Relaxed structures: Ag2S

Biaxial strain was applied to Ag2S in the (001) plane. Positive strain is tensile. The atoms and the rest of the lattice relaxed, so that the only stress is the imposed one.

Ag2S (Cmcm), -0.5% biaxial strain in the (001) plane, relaxed in PBEsol (GPAW):
{"group": "Cmcm", "cell": {"a": 4.643, "b": 6.886, "c": 7.243}, "sites": [["Ag", "4b", 0, 0.5, 0], ["Ag", "4c", 0, 0.1089, 0.75], ["S", "4c", 0, 0.2721, 0.25]]}

Ag2S (Cmcm), -1% biaxial strain in the (001) plane, relaxed in PBEsol (GPAW):
{"group": "Cmcm", "cell": {"a": 4.62, "b": 6.851, "c": 7.311}, "sites": [["Ag", "4b", 0, 0.5, 0], ["Ag", "4c", 0, 0.1073, 0.25], ["S", "4c", 0, 0.2736, 0.75]]}

Ag2S (Cmcm), -1.5% biaxial strain in the (001) plane, relaxed in PBEsol (GPAW):
{"group": "Cmcm", "cell": {"a": 4.597, "b": 6.817, "c": 7.374}, "sites": [["Ag", "4b", 0, 0.5, 0], ["Ag", "4c", 0, 0.106, 0.75], ["S", "4c", 0, 0.2749, 0.25]]}

Ag2S (Cmcm), -1.5% biaxial strain in the (001) plane, other dimensions held, relaxed in PBEsol (GPAW):
{"group": "Cmcm", "cell": {"a": 4.597, "b": 6.817, "c": 7.174}, "sites": [["Ag", "4b", 0, 0.5, 0], ["Ag", "4c", 0, 0.1154, 0.75], ["S", "4c", 0, 0.2653, 0.25]]}
